Relaxed structures: Cd2Hg2S3Se

In Cd2Hg2S3Se, every Hg atom was replaced by Mg, Zn or Pb. Each began in the structure of Cd2Hg2S3Se, and the atoms and the lattice relaxed within its symmetry.

Cd2Hg2S3Se (P3m1), relaxed in PBEsol (VASP):
{"group": "P3m1", "cell": {"a": 4.192, "c": 13.676}, "sites": [["Cd", "1a", 0, 0, 0.2535], ["Cd", "1c", "2/3", "1/3", 0.496], ["Hg", "1a", 0, 0, 0.741], ["Hg", "1c", "2/3", "1/3", 0.0106], ["S", "1a", 0, 0, 0.439], ["S", "1c", "2/3", "1/3", 0.1964], ["S", "1c", "2/3", "1/3", 0.6818], ["Se", "1a", 0, 0, 0.9358]]}

Cd2Pb2S3Se (P3m1), held on the lattice of Cd2Hg2S3Se, relaxed in PBEsol (VASP):
{"group": "P3m1", "cell": {"a": 4.192, "c": 13.676}, "sites": [["Cd", "1a", 0, 0, 0.264], ["Cd", "1c", "2/3", "1/3", 0.4676], ["Pb", "1a", 0, 0, 0.7272], ["Pb", "1c", "2/3", "1/3", 0.0322], ["S", "1a", 0, 0, 0.4454], ["S", "1c", "2/3", "1/3", 0.2368], ["S", "1c", "2/3", "1/3", 0.6496], ["Se", "1a", 0, 0, 0.9311]]}
